Relaxed structures: PbCdSeTe

Hydrostatic pressure was applied to PbCdSeTe. The atoms and the lattice relaxed at each pressure.

PbCdSeTe (R3m), at 1.5 GPa, relaxed in r2SCAN (VASP):
{"group": "R3m", "cell": {"a": 4.292, "c": 21.003}, "sites": [["Cd", "3a", 0, 0, 0.494], ["Pb", "3a", 0, 0, 0.0049], ["Se", "3a", 0, 0, 0.7582], ["Te", "3a", 0, 0, 0.2429]]}

PbCdSeTe (R3m), at 1.5 GPa, relaxed in PBEsol (GPAW):
{"group": "R3m", "cell": {"a": 4.238, "c": 20.625}, "sites": [["Cd", "3a", 0, 0, 0.4941], ["Pb", "3a", 0, 0, 0.0051], ["Se", "3a", 0, 0, 0.7585], ["Te", "3a", 0, 0, 0.2424]]}

PbCdSeTe (R3m), at 1.5 GPa, relaxed in LDA (CP2K):
{"group": "R3m", "cell": {"a": 4.213, "c": 20.409}, "sites": [["Cd", "3a", 0, 0, 0.5064], ["Pb", "3a", 0, 0, 0.9949], ["Se", "3a", 0, 0, 0.2423], ["Te", "3a", 0, 0, 0.7563]]}

PbCdSeTe (R3m), at 3 GPa, relaxed in r2SCAN (VASP):
{"group": "R3m", "cell": {"a": 4.26, "c": 20.825}, "sites": [["Cd", "3a", 0, 0, 0.494], ["Pb", "3a", 0, 0, 0.005], ["Se", "3a", 0, 0, 0.7581], ["Te", "3a", 0, 0, 0.2429]]}

PbCdSeTe (R3m), at 3 GPa, relaxed in PBEsol (GPAW):
{"group": "R3m", "cell": {"a": 4.208, "c": 20.451}, "sites": [["Cd", "3a", 0, 0, 0.506], ["Pb", "3a", 0, 0, 0.9949], ["Se", "3a", 0, 0, 0.2415], ["Te", "3a", 0, 0, 0.7576]]}

PbCdSeTe (R3m), at 3 GPa, relaxed in LDA (CP2K):
{"group": "R3m", "cell": {"a": 4.183, "c": 20.26}, "sites": [["Cd", "3a", 0, 0, 0.5065], ["Pb", "3a", 0, 0, 0.9949], ["Se", "3a", 0, 0, 0.2424], ["Te", "3a", 0, 0, 0.7562]]}

PbCdSeTe (R3m), at 4.5 GPa, relaxed in r2SCAN (VASP):
{"group": "R3m", "cell": {"a": 4.231, "c": 20.661}, "sites": [["Cd", "3a", 0, 0, 0.5061], ["Pb", "3a", 0, 0, 0.9949], ["Se", "3a", 0, 0, 0.2419], ["Te", "3a", 0, 0, 0.7571]]}

PbCdSeTe (R3m), at 4.5 GPa, relaxed in PBEsol (GPAW):
{"group": "R3m", "cell": {"a": 4.182, "c": 20.29}, "sites": [["Cd", "3a", 0, 0, 0.4939], ["Pb", "3a", 0, 0, 0.0052], ["Se", "3a", 0, 0, 0.7585], ["Te", "3a", 0, 0, 0.2424]]}

PbCdSeTe (R3m), at 4.5 GPa, relaxed in LDA (CP2K):
{"group": "R3m", "cell": {"a": 4.157, "c": 20.112}, "sites": [["Cd", "3a", 0, 0, 0.4935], ["Pb", "3a", 0, 0, 0.0052], ["Se", "3a", 0, 0, 0.7575], ["Te", "3a", 0, 0, 0.2438]]}

PbCdSeTe (R3m), at 6 GPa, relaxed in r2SCAN (VASP):
{"group": "R3m", "cell": {"a": 4.206, "c": 20.511}, "sites": [["Cd", "3a", 0, 0, 0.5061], ["Pb", "3a", 0, 0, 0.9949], ["Se", "3a", 0, 0, 0.242], ["Te", "3a", 0, 0, 0.7571]]}

PbCdSeTe (R3m), at 6 GPa, relaxed in PBEsol (GPAW):
{"group": "R3m", "cell": {"a": 4.158, "c": 20.138}, "sites": [["Cd", "3a", 0, 0, 0.5061], ["Pb", "3a", 0, 0, 0.9947], ["Se", "3a", 0, 0, 0.2415], ["Te", "3a", 0, 0, 0.7576]]}

PbCdSeTe (R3m), at 6 GPa, relaxed in LDA (CP2K):
{"group": "R3m", "cell": {"a": 4.133, "c": 19.981}, "sites": [["Cd", "3a", 0, 0, 0.5065], ["Pb", "3a", 0, 0, 0.9948], ["Se", "3a", 0, 0, 0.2426], ["Te", "3a", 0, 0, 0.7561]]}
